Computed properties of SrRuGa3 (I4mm)

SrRuGa3 was built from SrRuGe3 (I4mm) by replacing Ge by Ga.

How was it computed?
The geometry is from r2SCAN (our DFT code, 500 eV cutoff) under symmetry constraints. Values from PBEsol (our DFT code) follow a separate relaxation.

Computing times, on virtual CPUs of a shared AMD EPYC server
Method | k-points | One run
r2SCAN (our DFT code) | 8×8×8 | 64 s on 1 CPU
PBEsol (our DFT code) | 8×8×8 | 34 s on 1 CPU
LAK (VASP) | 8×8×8 | not given
OFR2 (VASP) | 8×8×8 | not given
HSE06 (our DFT code) | 7×7×7 | 2.7 min on 4 CPUs
One run is the wall time to compute the 5-atom cell from scratch, at fixed geometry with those k-points, plus any analysis of its bands, orbitals and charges, which differs between methods.

The plasma energy is the unscreened one, from the bands' slopes on the Fermi surface, which was sampled on a fine grid of its own, and not on the k-mesh. It is not the plasmon's energy, which is shifted by transitions between bands. Among metals that have been measured, Drude fits to optical data mostly come within 10% of such values for simple and noble metals. They are up to about 40% lower for transition metals and their compounds, and lower still for strongly correlated ones. The mean over directions is a root mean square. The resistivity is only the part that phonons cause in a perfect, ordered crystal, by the Boltzmann equation with harmonic phonons and no thermal expansion. In tests, half of 74 compounds measured 1.1 to 2 times r2SCAN's value, or 1.2 to 2.1 times PBEsol's, in part from their defects. A quarter measured more, carbides often several times as much, and a few about a third less than was computed. The mean over directions is the inverse of the mean conductivity, and is near a polycrystal's value.

Where are the atoms?
The crystal is tetragonal (I4mm). Its primitive cell in extended XYZ format, in Å:
5
Lattice="-4.3606 0 0 0 4.3606 0 2.1803 -2.1803 -5.3583" pbc="T T T"
Ga 0 0 -4.423
Ga -2.18 0 -2.719
Ga 0 2.18 -2.719
Sr 0 0 -0.109
Ru -2.18 2.18 -1.518

What does the calculation predict?
Property | r2SCAN | PBEsol
Formation energy (eV/atom) | −0.359 | −0.314
Volume per atom (Å³) | 20.38 | 19.93
Resistivity from phonons at 300 K (mean over directions), in μΩ cm | 38.9 | 35.9
Drude plasma energy (mean over directions), in eV | 4.27 | 4.21

It has no band gap in r2SCAN, and the states at the Fermi level are mainly Ga p and Ru d. It has none in HSE06 either. TM in the program VASP has no result, as its relaxation didn't settle in 14 steps. The machine-learned potential PET-OMat-S has no result, as it relaxes the crystal to another structure.

What is known of its stability?
At 0 K, r2SCAN finds no imaginary vibration in a supercell of 135 atoms.